Relaxed structures: PbO

In PbO, one Pb atom in 12 was replaced by Li, Cu or Bi. All runs used one cell of 24 atoms, in which the atoms and the lattice relaxed.

PbO (I4/m), relaxed in r2SCAN+rVV10 (our DFT code):
{"group": "I4/m", "cell": {"a": 10.194, "c": 3.454}, "sites": [["O", "8h", 0.1295, 0.3564, 0], ["Pb", "8h", 0.0659, 0.7425, 0]]}

PbO (I4/m), relaxed in rVV10 (our DFT code):
{"group": "I4/m", "cell": {"a": 10.237, "c": 3.541}, "sites": [["O", "8h", 0.1334, 0.3486, 0], ["Pb", "8h", 0.0704, 0.746, 0]]}

PbO (I4/m), relaxed in vdW-DF3-opt2 (Quantum ESPRESSO):
{"group": "I4/m", "cell": {"a": 10.227, "c": 3.511}, "sites": [["O", "8h", 0.1322, 0.3495, 0], ["Pb", "8h", 0.0701, 0.7444, 0]]}

Li substituting for Pb in PbO (I4/m), 1 in 12, relaxed in r2SCAN+rVV10 (our DFT code):
24
Lattice="5.0249 -4.8085 5.1326 5.0981 4.8686 5.1326 -5.0981 -4.8686 5.1326" pbc="T T T"
Pb 0.679 -2.279 3.422
O 1.458 -3.465 5.139
Pb 4.25 -2.473 5.088
Pb -2.479 -4.163 5.193
O 3.69 1.632 5.163
O 1.213 -6.374 6.837
O -1.408 -3.237 6.813
Pb 0.601 -2.326 6.824
Pb 2.619 0.705 6.783
O 6.556 1.404 6.838
O 3.563 -1.357 6.856
O -1.601 -6.126 8.554
Pb 2.326 -5.496 8.554
Li -1.212 -4.238 8.554
O 1.02 -3.652 8.554
Pb 4.434 -2.493 8.554
O 6.287 -1.355 8.554
O 3.705 1.553 8.554
O 1.213 -6.374 10.272
Pb 0.601 -2.326 10.285
O 3.563 -1.357 10.253
Pb 7.485 -0.717 10.266
Pb 2.386 -5.585 11.975
Pb 4.25 -2.473 12.021

Li substituting for Pb in PbO (I4/m), 1 in 12, relaxed in rVV10 (our DFT code):
24
Lattice="5.1207 -4.8268 5.2701 5.1875 4.879 5.2701 -5.1875 -4.879 5.2701" pbc="T T T"
O -1.403 -3.227 3.513
Pb 0.749 -2.217 3.513
Pb 4.28 -2.51 5.212
Pb -2.482 -4.136 5.328
O 1.523 -3.436 5.269
O 3.759 1.694 5.276
O -1.429 -3.185 7.02
Pb 0.661 -2.286 7.008
O 3.589 -1.419 7.049
Pb 2.705 0.743 6.969
O 6.71 1.443 7.027
O -1.675 -6.115 8.783
Pb 2.363 -5.545 8.783
Li -1.257 -4.207 8.783
O 1.059 -3.628 8.783
Pb 4.48 -2.569 8.783
O 6.403 -1.468 8.783
O 1.25 -6.481 10.543
O 3.589 -1.419 10.518
Pb 7.598 -0.777 10.531
Pb 0.661 -2.286 10.559
Pb 2.41 -5.656 12.306
O 6.437 -1.602 12.294
Pb 4.28 -2.51 12.355

Cu substituting for Pb in PbO (I4/m), 1 in 12, spin-polarized, relaxed in r2SCAN+rVV10 (our DFT code):
24
Lattice="5.0588 -4.9426 5.1559 5.1331 5.0193 5.1559 -5.1331 -5.0193 5.1559" pbc="T T T"
Pb 0.609 -2.433 3.437
O 1.522 -3.562 5.129
Pb 4.292 -2.453 5.12
Pb -2.482 -4.344 5.213
O 3.928 1.312 5.164
Pb 0.667 -2.429 6.834
Pb 2.651 0.675 6.818
O 1.096 -6.337 6.873
O -1.205 -3.707 6.866
O 3.465 -1.422 6.898
O 6.655 1.458 6.901
O -1.652 -6.22 8.593
Pb 2.308 -5.636 8.593
Cu -1.317 -4.376 8.593
O 1.375 -3.589 8.593
Pb 4.395 -2.521 8.593
O 6.204 -1.265 8.593
O 3.794 1.448 8.593
O 1.096 -6.337 10.313
O 3.465 -1.422 10.289
Pb 7.44 -0.634 10.304
Pb 0.667 -2.429 10.352
Pb 2.307 -5.654 12.038
Pb 4.292 -2.453 12.067

Cu substituting for Pb in PbO (I4/m), 1 in 12, spin-polarized, relaxed in rVV10 (our DFT code):
24
Lattice="5.0563 -4.959 5.2879 5.1623 5.0685 5.2879 -5.1623 -5.0685 5.2879" pbc="T T T"
Pb 0.642 -2.423 3.525
Pb 4.272 -2.455 5.242
Pb -2.555 -4.34 5.338
O 1.549 -3.578 5.262
O 3.835 1.431 5.266
O 1.172 -6.495 7.043
Pb 0.695 -2.44 7.023
Pb 2.607 0.728 7
O -1.327 -3.638 7.073
O 3.447 -1.434 7.075
O 6.711 1.49 7.077
O -1.738 -6.231 8.813
Pb 2.368 -5.726 8.813
Cu -1.48 -4.34 8.813
O 1.446 -3.6 8.813
Pb 4.391 -2.559 8.813
O 6.279 -1.331 8.813
O 3.736 1.587 8.813
O 1.172 -6.495 10.583
Pb 0.695 -2.44 10.604
O 3.447 -1.434 10.552
Pb 7.518 -0.665 10.559
Pb 2.356 -5.734 12.355
Pb 4.272 -2.455 12.384

Bi substituting for Pb in PbO (I4/m), 1 in 12, relaxed in r2SCAN+rVV10 (our DFT code):
24
Lattice="5.038 -5.0092 5.183 5.0556 5.0268 5.183 -5.0556 -5.0268 5.183" pbc="T T T"
Pb 0.635 -2.536 3.455
Bi 2.599 0.736 3.455
O 3.712 1.462 5.095
Pb -2.521 -4.351 5.178
O 1.392 -3.73 5.172
Pb 4.372 -2.43 5.173
O 1.323 -6.497 6.906
Pb 0.712 -2.531 6.915
O 3.564 -1.315 6.925
Pb 2.534 0.675 6.915
O 6.447 1.297 6.921
O -1.343 -3.565 6.999
O -1.494 -6.193 8.638
Pb 2.498 -5.71 8.638
O 1.513 -3.684 8.638
Pb 4.364 -2.503 8.638
O 6.462 -1.619 8.638
O 3.687 1.49 8.638
O 1.323 -6.497 10.371
Pb 0.712 -2.531 10.361
O 3.564 -1.315 10.351
Pb 7.54 -0.653 10.366
Pb 2.485 -5.68 12.094
Pb 4.372 -2.43 12.103

Bi substituting for Pb in PbO (I4/m), 1 in 12, relaxed in rVV10 (our DFT code):
24
Lattice="5.0819 -5.059 5.3209 5.0897 5.0668 5.3209 -5.0897 -5.0668 5.3209" pbc="T T T"
Pb 0.678 -2.535 3.547
Bi 2.589 0.784 3.547
O 3.716 1.508 5.233
Pb -2.564 -4.35 5.319
O 1.487 -3.72 5.308
Pb 4.367 -2.471 5.307
O 1.375 -6.614 7.084
Pb 0.761 -2.529 7.099
O 3.504 -1.375 7.105
Pb 2.526 0.717 7.097
O 6.577 1.347 7.108
O -1.374 -3.559 7.183
O -1.571 -6.275 8.868
Pb 2.545 -5.796 8.868
O 1.608 -3.676 8.868
Pb 4.347 -2.556 8.868
O 6.55 -1.706 8.868
O 3.69 1.543 8.868
Pb 0.761 -2.529 10.638
O 3.504 -1.375 10.631
Pb 7.627 -0.693 10.64
O 1.375 -6.614 10.652
Pb 2.538 -5.76 12.418
Pb 4.367 -2.471 12.43

Bi substituting for Pb in PbO (I4/m), 1 in 12, relaxed in vdW-DF3-opt2 (Quantum ESPRESSO):
24
Lattice="5.0573 -5.0297 5.2676 5.071 5.0433 5.2676 -5.071 -5.0433 5.2676" pbc="T T T"
Pb 0.674 -2.525 3.512
Bi 2.571 0.792 3.512
O 3.701 1.513 5.183
Pb -2.556 -4.322 5.266
O 1.475 -3.711 5.253
Pb 4.346 -2.448 5.252
O 1.365 -6.585 7.014
Pb 0.759 -2.521 7.027
O 3.489 -1.358 7.036
Pb 2.515 0.721 7.025
O 6.546 1.333 7.038
O -1.37 -3.53 7.108
O -1.562 -6.23 8.779
Pb 2.533 -5.772 8.779
O 1.604 -3.663 8.779
Pb 4.323 -2.54 8.779
O 6.524 -1.713 8.779
O 3.675 1.548 8.779
O 1.365 -6.585 10.545
Pb 0.759 -2.521 10.532
O 3.489 -1.358 10.523
Pb 7.594 -0.694 10.533
Pb 2.523 -5.737 12.294
Pb 4.346 -2.448 12.307
